Relaxed structures: TiMoC2

One point defect at a time was put into TiMoC2: C vacancy; Mo vacancy; Ti-on-Mo antisite. The perfect cell has 28 atoms. Its lattice was held, and the atoms relaxed.

A neutral C vacancy in TiMoC2 (R-3m), 28-atom cell, relaxed in r2SCAN (VASP):
{"group": "R3", "cell": {"a": 8.083, "c": 15.149}, "sites": [["C", "3a", 0, 0, 0.1783], ["C", "9b", 0.0464, 0.238, 0.8429], ["C", "9b", 0.0509, 0.2414, 0.3462], ["C", "9b", 0.1424, 0.7164, 0.68], ["C", "9b", 0.1438, 0.7139, 0.1787], ["Mo", "3a", 0, 0, 0.9277], ["Mo", "9b", 0.0507, 0.2536, 0.5908], ["Mo", "9b", 0.143, 0.712, 0.9302], ["Ti", "3a", 0, 0, 0.4301], ["Ti", "9b", 0.0444, 0.2373, 0.093], ["Ti", "9b", 0.1303, 0.7124, 0.4329]]}

A neutral Mo vacancy in TiMoC2 (R-3m), 28-atom cell, relaxed in r2SCAN (VASP):
{"group": "R-3", "cell": {"a": 8.083, "c": 15.149}, "sites": [["C", "6c", 0, 0, 0.2515], ["C", "18f", 0.0463, 0.2387, 0.9175], ["C", "18f", 0.0504, 0.244, 0.4168], ["Mo", "18f", 0.0557, 0.2484, 0.1689], ["Ti", "3a", 0, 0, 0], ["Ti", "18f", 0.0527, 0.2346, 0.6628]]}

A neutral Mo vacancy in TiMoC2 (R-3m), 28-atom cell, relaxed in PBE (VASP):
{"group": "R-3", "cell": {"a": 8.092, "c": 15.154}, "sites": [["C", "6c", 0, 0, 0.2515], ["C", "18f", 0.0466, 0.2387, 0.9175], ["C", "18f", 0.0499, 0.2427, 0.4171], ["Mo", "18f", 0.0547, 0.2473, 0.1685], ["Ti", "3a", 0, 0, 0], ["Ti", "18f", 0.0524, 0.2346, 0.6629]]}

A neutral Ti-on-Mo antisite in TiMoC2 (R-3m), 28-atom cell, relaxed in r2SCAN (VASP):
{"group": "R-3", "cell": {"a": 8.083, "c": 15.149}, "sites": [["C", "6c", 0, 0, 0.2517], ["C", "18f", 0.0479, 0.2372, 0.4168], ["C", "18f", 0.0489, 0.2386, 0.9179], ["Mo", "18f", 0.0466, 0.2359, 0.1665], ["Ti", "3a", 0, 0, 0], ["Ti", "3b", 0, 0, 0.5], ["Ti", "18f", 0.0472, 0.2374, 0.6656]]}

A neutral Ti-on-Mo antisite in TiMoC2 (R-3m), 28-atom cell, relaxed in PBE (VASP):
{"group": "R-3", "cell": {"a": 8.092, "c": 15.154}, "sites": [["C", "6c", 0, 0, 0.2515], ["C", "18f", 0.0479, 0.2372, 0.4167], ["C", "18f", 0.0487, 0.2386, 0.9179], ["Mo", "18f", 0.0471, 0.2369, 0.1665], ["Ti", "3a", 0, 0, 0], ["Ti", "3b", 0, 0, 0.5], ["Ti", "18f", 0.0472, 0.2373, 0.6656]]}
